Relaxed structures: YAuF6

In YAuF6, every Y atom was replaced by Sc, La, Gd or Lu. Each began in the structure of YAuF6, and the atoms and the lattice relaxed within its symmetry.

YAuF6 (R-3), relaxed in PBEsol (our DFT code) (doubtful):
{"group": "R-3", "cell": {"a": 5.872, "c": 14.749}, "sites": [["Au", "3b", 0, 0, 0.5], ["F", "18f", 0.0044, 0.5671, 0.2491], ["Y", "3a", 0, 0, 0]]}

YAuF6 (R-3), relaxed in r2SCAN (our DFT code) (doubtful: it relaxed to a cell whose proportions differ from the given one's by over 8%):
{"group": "R-3", "cell": {"a": 5.346, "c": 15.404}, "sites": [["Au", "3b", 0, 0, 0.5], ["F", "18f", 0.0089, 0.6454, 0.2497], ["Y", "3a", 0, 0, 0]]}

YAuF6 (R-3), relaxed in HSE06 (our DFT code):
{"group": "R-3", "cell": {"a": 5.931, "c": 14.784}, "sites": [["Au", "3b", 0, 0, 0.5], ["F", "18f", 0.005, 0.45, 0.2487], ["Y", "3a", 0, 0, 0]]}

YAuF6 (R-3), relaxed in WC (SIESTA) (doubtful: it relaxed to a cell whose proportions differ from the given one's by over 8%):
{"group": "R-3", "cell": {"a": 5.378, "c": 15.215}, "sites": [["Au", "3b", 0, 0, 0.5], ["F", "18f", 0.0072, 0.3587, 0.25], ["Y", "3a", 0, 0, 0]]}

ScAuF6 (R-3), relaxed in r2SCAN (our DFT code):
{"group": "R-3", "cell": {"a": 5.211, "c": 14.584}, "sites": [["Au", "3b", 0, 0, 0.5], ["F", "18f", 0.0076, 0.3654, 0.7476], ["Sc", "3a", 0, 0, 0]]}

ScAuF6 (R-3), relaxed in HSE06 (our DFT code):
{"group": "R-3", "cell": {"a": 5.579, "c": 14.262}, "sites": [["Au", "3b", 0, 0, 0.5], ["F", "18f", 0.0071, 0.4188, 0.7482], ["Sc", "3a", 0, 0, 0]]}

LaAuF6 (started in Fm-3m), relaxed in r2SCAN (our DFT code):
{"group": "R-3m", "cell": {"a": 6.254, "c": 15.322}, "sites": [["Au", "3b", 0, 0, 0.5], ["F", "18h", 0.0152, 0.5076, 0.2462], ["La", "3a", 0, 0, 0]]}

LaAuF6 (Fm-3m), relaxed in HSE06 (our DFT code):
{"group": "Fm-3m", "cell": {"a": 8.833}, "sites": [["Au", "4b", 0, 0, 0.5], ["F", "24e", 0, 0, 0.2616], ["La", "4a", 0, 0, 0]]}

GdAuF6 (R-3), spin-polarized, relaxed in r2SCAN (our DFT code) (doubtful: it relaxed to a cell whose proportions differ from the given one's by over 8%):
{"group": "R-3", "cell": {"a": 5.345, "c": 15.567}, "sites": [["Au", "3b", 0, 0, 0.5], ["F", "18f", 0.0105, 0.6917, 0.5822], ["Gd", "3a", 0, 0, 0]]}

GdAuF6 (R-3), spin-polarized, relaxed in HSE06 (our DFT code):
{"group": "R-3", "cell": {"a": 5.949, "c": 14.939}, "sites": [["Au", "3b", 0, 0, 0.5], ["F", "18f", 0.0102, 0.5712, 0.2478], ["Gd", "3a", 0, 0, 0]]}

LuAuF6 (R-3), relaxed in r2SCAN (our DFT code) (doubtful: it relaxed to a cell whose proportions differ from the given one's by over 8%):
{"group": "R-3", "cell": {"a": 5.389, "c": 15.067}, "sites": [["Au", "3b", 0, 0, 0.5], ["F", "18f", 0.0033, 0.6326, 0.2508], ["Lu", "3a", 0, 0, 0]]}

LuAuF6 (R-3), relaxed in HSE06 (our DFT code):
{"group": "R-3", "cell": {"a": 5.959, "c": 14.646}, "sites": [["Au", "3b", 0, 0, 0.5], ["F", "18f", 0.002, 0.5251, 0.2495], ["Lu", "3a", 0, 0, 0]]}

LuAuF6 (R-3), relaxed in WC (SIESTA) (doubtful: it relaxed to a cell whose proportions differ from the given one's by over 8%):
{"group": "R-3", "cell": {"a": 5.334, "c": 15.042}, "sites": [["Au", "3b", 0, 0, 0.5], ["F", "18f", 0.0029, 0.647, 0.251], ["Lu", "3a", 0, 0, 0]]}

LuAuF6 (R-3), held on the lattice of YAuF6, relaxed in PBEsol (our DFT code) (doubtful):
{"group": "R-3", "cell": {"a": 5.872, "c": 14.748}, "sites": [["Au", "3b", 0, 0, 0.5], ["F", "18f", 0.0005, 0.5424, 0.2503], ["Lu", "3a", 0, 0, 0]]}

LuAuF6 (R-3), held on the lattice of YAuF6, relaxed in r2SCAN (our DFT code) (doubtful: it relaxed to a cell whose proportions differ from the given one's by over 8%):
{"group": "R-3", "cell": {"a": 5.347, "c": 15.401}, "sites": [["Au", "3b", 0, 0, 0.5], ["F", "18f", 0.0043, 0.3732, 0.2511], ["Lu", "3a", 0, 0, 0]]}
